Crystal record: Mn3Co5Pt2 (P3m1)

This crystal was modelled from Fe3Co5Pd2 (P3m1; itself made from Co by substitution) by replacing Fe by Mn, then replacing Pd by Pt. Under PBEsol, the cell relaxed in another spin state than its last run found. The relaxed state has a net moment of 0.2 μB per cell, against 3.1, and lies 0.225 eV per cell lower. The last PBEsol run on this cell left a force of 0.20 eV/Å and a stress of 2.3 GPa, so it isn't at rest in the electronic state that this run found.

The geometry is from PBEsol (VASP, 500 eV cutoff) under symmetry constraints. Single-point runs followed with r2SCAN (Quantum ESPRESSO). Values from the machine-learned potential PET-OMat-S follow a separate relaxation.

Computing times, on virtual CPUs of a shared Intel Xeon server
Method | k-points | One run
PBEsol (VASP) | 13×13×2 | not given
r2SCAN (Quantum ESPRESSO) | 13×13×2 | 7.1 min on 16 CPUs
MS-B86bl (VASP) | 13×13×2 | not given
PET-OMat-S | n/a | under 1 s on 1 CPU
PBEsol+DMFT (w2dynamics) | 20×20×2 | not given
One run is the wall time to compute the 10-atom cell from scratch, at fixed geometry with those k-points, plus any analysis of its bands, orbitals and charges, which differs between methods. DMFT's k-points and times are for primitive cells, which can have fewer atoms, and one run covers its bands and all the iterations of its loop.

The formation energy's elemental references include antiferromagnetic fcc Mn. The spins were started parallel, and another order may lie lower. A review of the runs doubts the spin moment per atom and formation energy from PBEsol (VASP), as the run may have ended in a false, metastable or unconverged electronic or spin state.

Trigonal, P3m1 (No. 156), with a = 2.564 Å, c = 20.047 Å
Mn 1c (2/3, 1/3, 0.3455), 1c (2/3, 1/3, 0.5329), 1c (2/3, 1/3, 0.9668)
Co 1b (1/3, 2/3, 0.0594), 1c (2/3, 1/3, 0.1551), 1b (1/3, 2/3, 0.2516), 1b (1/3, 2/3, 0.4398), 1c (2/3, 1/3, 0.7497)
Pt 1b (1/3, 2/3, 0.6404), 1b (1/3, 2/3, 0.8588)

Property | Method and value
Formation energy (eV/atom) | PET-OMat-S gives 0.062
Spin moment per atom (μB) | r2SCAN gives 2.02
Volume per atom (Å³) | PET-OMat-S gives 11.86
Bulk modulus (GPa) | PET-OMat-S gives 193

PBEsol in the program GPAW has no result, as it didn't converge within the allowed steps. OFR2 in the program VASP has no result, as it failed a test of convergence. Dynamical mean-field theory (PBEsol+DMFT in w2dynamics; U = 7.3 eV and J = 0.88 eV on Co d; U = 6 eV and J = 0.76 eV on Mn d) describes the paramagnet at 600 K. Such results depend on U and J. The paramagnet is a metal whose quasiparticles are damped, so its mass enhancement is rough. It has a mass enhancement of 2.3 and unscreened d moments of up to 1.8 μB.

At 0 K, PET-OMat-S finds no imaginary vibration at the zone centre. In PBEsol it is unstable against its elements.